Relaxed structures: GaAl2BN4

The Al and Ga atoms of GaAl2BN4 were arranged in different patterns on the sites that they share. All patterns used one cell of 16 atoms with 6 of these sites, and the atoms and the lattice relaxed.

GaAl2BN4 (I-4), relaxed in PBE (VASP):
{"group": "I-4", "cell": {"a": 4.26, "c": 8.438}, "sites": [["Al", "2a", 0, 0, 0], ["Al", "2d", 0, 0.5, 0.75], ["B", "2b", 0, 0, 0.5], ["Ga", "2c", 0, 0.5, 0.25], ["N", "8g", 0.2139, 0.7722, 0.6112]]}

GaAl2BN4 (I-42m), relaxed in PBE (VASP):
{"group": "I-42m", "cell": {"a": 4.275, "c": 8.359}, "sites": [["Al", "4d", 0, 0.5, 0.25], ["B", "2a", 0, 0, 0], ["Ga", "2b", 0, 0, 0.5], ["N", "8i", 0.2134, 0.2134, 0.1172]]}
